Relaxed structures: TaW2N3

Biaxial strain was applied to TaW2N3 in the (0001) plane. Positive strain is tensile. The atoms and the rest of the lattice relaxed, so that the only stress is the imposed one.

TaW2N3 (P-62c), relaxed in PBEsol (VASP):
{"group": "P-62c", "cell": {"a": 4.979, "c": 5.72}, "sites": [["N", "6g", 0, 0.6671, 0], ["Ta", "2c", "1/3", "2/3", 0.25], ["W", "2b", 0, 0, 0.25], ["W", "2d", "1/3", "2/3", 0.75]]}

TaW2N3 (P-62c), -1.2% biaxial strain in the (0001) plane, relaxed in PBE (GPAW):
{"group": "P-62c", "cell": {"a": 4.963, "c": 5.811}, "sites": [["N", "6g", 0, 0.6674, 0], ["Ta", "2c", "1/3", "2/3", 0.25], ["W", "2b", 0, 0, 0.25], ["W", "2d", "1/3", "2/3", 0.75]]}

TaW2N3 (P-62c), -1.2% biaxial strain in the (0001) plane, relaxed in PBEsol (VASP):
{"group": "P-62c", "cell": {"a": 4.919, "c": 5.759}, "sites": [["N", "6g", 0, 0.6672, 0], ["Ta", "2c", "1/3", "2/3", 0.25], ["W", "2b", 0, 0, 0.25], ["W", "2d", "1/3", "2/3", 0.75]]}

TaW2N3 (P-62c), +1.2% biaxial strain in the (0001) plane, relaxed in PBE (GPAW):
{"group": "P-62c", "cell": {"a": 5.083, "c": 5.735}, "sites": [["N", "6g", 0, 0.667, 0], ["Ta", "2c", "1/3", "2/3", 0.25], ["W", "2b", 0, 0, 0.25], ["W", "2d", "1/3", "2/3", 0.75]]}

TaW2N3 (P-62c), +1.2% biaxial strain in the (0001) plane, relaxed in PBEsol (VASP):
{"group": "P-62c", "cell": {"a": 5.038, "c": 5.679}, "sites": [["N", "6g", 0, 0.667, 0], ["Ta", "2c", "1/3", "2/3", 0.25], ["W", "2b", 0, 0, 0.25], ["W", "2d", "1/3", "2/3", 0.75]]}

TaW2N3 (P-62c), +2.4% biaxial strain in the (0001) plane, relaxed in PBE (GPAW):
{"group": "P-62c", "cell": {"a": 5.143, "c": 5.697}, "sites": [["N", "6g", 0, 0.6669, 0], ["Ta", "2c", "1/3", "2/3", 0.25], ["W", "2b", 0, 0, 0.25], ["W", "2d", "1/3", "2/3", 0.75]]}

TaW2N3 (P-62c), +2.4% biaxial strain in the (0001) plane, relaxed in PBEsol (VASP):
{"group": "P-62c", "cell": {"a": 5.098, "c": 5.641}, "sites": [["N", "6g", 0, 0.667, 0], ["Ta", "2c", "1/3", "2/3", 0.25], ["W", "2b", 0, 0, 0.25], ["W", "2d", "1/3", "2/3", 0.75]]}

TaW2N3 (P-62c), +2.4% biaxial strain in the (0001) plane, other dimensions held, relaxed in PBE (GPAW):
{"group": "P-62c", "cell": {"a": 5.143, "c": 5.773}, "sites": [["N", "6g", 0, 0.6669, 0], ["Ta", "2c", "1/3", "2/3", 0.25], ["W", "2b", 0, 0, 0.25], ["W", "2d", "1/3", "2/3", 0.75]]}

TaW2N3 (P-62c), +2.4% biaxial strain in the (0001) plane, other dimensions held, relaxed in PBEsol (VASP):
{"group": "P-62c", "cell": {"a": 5.098, "c": 5.72}, "sites": [["N", "6g", 0, 0.6669, 0], ["Ta", "2c", "1/3", "2/3", 0.25], ["W", "2b", 0, 0, 0.25], ["W", "2d", "1/3", "2/3", 0.75]]}
